Relaxed structures: LaAg4Sn

The amount of Pb in LaAg4Sn was varied, by putting it in place of one Sn atom in cells of 48 and 24 atoms. In each cell the atoms and the lattice relaxed.

LaAg4Sn (F-43m), relaxed in BEEF-vdW (VASP):
{"group": "F-43m", "cell": {"a": 8.177}, "sites": [["Ag", "16e", 0.125, 0.125, 0.625], ["La", "4a", 0, 0, 0], ["Sn", "4c", 0.25, 0.25, 0.25]]}

LaAg4Sn (F-43m), relaxed in TPSS (VASP):
{"group": "F-43m", "cell": {"a": 7.993}, "sites": [["Ag", "16e", 0.1249, 0.1249, 0.6249], ["La", "4a", 0, 0, 0], ["Sn", "4c", 0.25, 0.25, 0.25]]}

Pb substituting for Sn in LaAg4Sn (F-43m), 12.5% Pb, relaxed in r2SCAN (VASP):
{"group": "F-43m", "cell": {"a": 16.067}, "sites": [["Ag", "16e", 0.0624, 0.0624, 0.9376], ["Ag", "16e", 0.0625, 0.0625, 0.4375], ["Ag", "48h", 0.062, 0.1872, 0.8128], ["Ag", "48h", 0.0626, 0.1875, 0.3125], ["La", "16e", 0.1244, 0.1244, 0.6244], ["La", "16e", 0.1252, 0.1252, 0.1252], ["Pb", "4d", 0.25, 0.25, 0.75], ["Sn", "4c", 0.25, 0.25, 0.25], ["Sn", "24f", 0, 0, 0.2499]]}

Pb substituting for Sn in LaAg4Sn (F-43m), 12.5% Pb, relaxed in PBEsol (VASP):
{"group": "F-43m", "cell": {"a": 15.855}, "sites": [["Ag", "16e", 0.0624, 0.0624, 0.9376], ["Ag", "16e", 0.0625, 0.0625, 0.4375], ["Ag", "48h", 0.062, 0.1872, 0.8128], ["Ag", "48h", 0.0626, 0.1875, 0.3125], ["La", "16e", 0.1244, 0.1244, 0.6244], ["La", "16e", 0.1252, 0.1252, 0.1252], ["Pb", "4d", 0.25, 0.25, 0.75], ["Sn", "4c", 0.25, 0.25, 0.25], ["Sn", "24f", 0, 0, 0.2496]]}

Pb substituting for Sn in LaAg4Sn (F-43m), 12.5% Pb, relaxed in BEEF-vdW (VASP):
{"group": "F-43m", "cell": {"a": 16.372}, "sites": [["Ag", "16e", 0.0624, 0.0624, 0.9376], ["Ag", "16e", 0.0626, 0.0626, 0.4374], ["Ag", "48h", 0.0621, 0.1873, 0.8127], ["Ag", "48h", 0.0627, 0.1875, 0.3125], ["La", "16e", 0.124, 0.124, 0.624], ["La", "16e", 0.1251, 0.1251, 0.1251], ["Pb", "4d", 0.25, 0.25, 0.75], ["Sn", "4c", 0.25, 0.25, 0.25], ["Sn", "24f", 0, 0, 0.2496]]}

Pb substituting for Sn in LaAg4Sn (F-43m), 25% Pb, relaxed in r2SCAN (VASP):
{"group": "P-43m", "cell": {"a": 8.042}, "sites": [["Ag", "4e", 0.1247, 0.1247, 0.1247], ["Ag", "12i", 0.1244, 0.3746, 0.3746], ["La", "4e", 0.249, 0.249, 0.751], ["Pb", "1b", 0.5, 0.5, 0.5], ["Sn", "3d", 0, 0, 0.5]]}

Pb substituting for Sn in LaAg4Sn (F-43m), 25% Pb, relaxed in PBEsol (VASP):
{"group": "P-43m", "cell": {"a": 7.936}, "sites": [["Ag", "4e", 0.1248, 0.1248, 0.1248], ["Ag", "12i", 0.1241, 0.3744, 0.3744], ["La", "4e", 0.2493, 0.2493, 0.7507], ["Pb", "1b", 0.5, 0.5, 0.5], ["Sn", "3d", 0, 0, 0.5]]}

Pb substituting for Sn in LaAg4Sn (F-43m), 25% Pb, relaxed in BEEF-vdW (VASP):
{"group": "P-43m", "cell": {"a": 8.195}, "sites": [["Ag", "4e", 0.1248, 0.1248, 0.1248], ["Ag", "12i", 0.1243, 0.3746, 0.3746], ["La", "4e", 0.2489, 0.2489, 0.7511], ["Pb", "1b", 0.5, 0.5, 0.5], ["Sn", "3d", 0, 0, 0.5]]}

Pb substituting for Sn in LaAg4Sn (F-43m), 25% Pb, relaxed in TPSS (VASP):
{"group": "P-43m", "cell": {"a": 8.009}, "sites": [["Ag", "4e", 0.1248, 0.1248, 0.1248], ["Ag", "12i", 0.1243, 0.3745, 0.3745], ["La", "4e", 0.2491, 0.2491, 0.7509], ["Pb", "1b", 0.5, 0.5, 0.5], ["Sn", "3d", 0, 0, 0.5]]}
